Relaxed structures: In2PN

In In2PN, one In atom in 18 (next to 3 N and 1 P) was replaced by Zn or Ga. All runs used one cell of 36 atoms, in which the atoms and the lattice relaxed.

Zn substituting for In (next to 3 N and 1 P) in In2PN (P3m1), 1 in 18, relaxed in PBE (VASP):
{"group": "R3m", "cell": {"a": 11.524, "c": 19.399}, "sites": [["In", "3a", 0, 0, 0.6007], ["In", "3a", 0, 0, 0.9337], ["In", "9b", 0.1084, 0.2167, 0.4566], ["In", "9b", 0.1101, 0.2202, 0.126], ["In", "9b", 0.1104, 0.5552, 0.4573], ["In", "18c", 0.0015, 0.3311, 0.2672], ["N", "9b", 0.1088, 0.2176, 0.2377], ["N", "9b", 0.1107, 0.5553, 0.5698], ["N", "9b", 0.1108, 0.2217, 0.5695], ["P", "3a", 0, 0, 0.0661], ["P", "3a", 0, 0, 0.3927], ["P", "3a", 0, 0, 0.7337], ["P", "18c", 0.0011, 0.3335, 0.0671], ["Zn", "3a", 0, 0, 0.2662]]}

Ga substituting for In (next to 3 N and 1 P) in In2PN (P3m1), 1 in 18, relaxed in PBE (VASP):
{"group": "R3m", "cell": {"a": 11.57, "c": 19.286}, "sites": [["Ga", "3a", 0, 0, 0.9332], ["In", "3a", 0, 0, 0.2674], ["In", "3a", 0, 0, 0.5987], ["In", "9b", 0.1087, 0.2173, 0.7919], ["In", "9b", 0.1093, 0.2185, 0.1226], ["In", "9b", 0.1105, 0.5553, 0.1226], ["In", "18c", 0.0039, 0.3354, 0.6009], ["N", "9b", 0.1026, 0.2051, 0.9055], ["N", "9b", 0.111, 0.2219, 0.2364], ["N", "9b", 0.111, 0.5555, 0.2359], ["P", "3a", 0, 0, 0.0603], ["P", "3a", 0, 0, 0.4006], ["P", "3a", 0, 0, 0.7312], ["P", "18c", 0.0001, 0.3352, 0.4014]]}
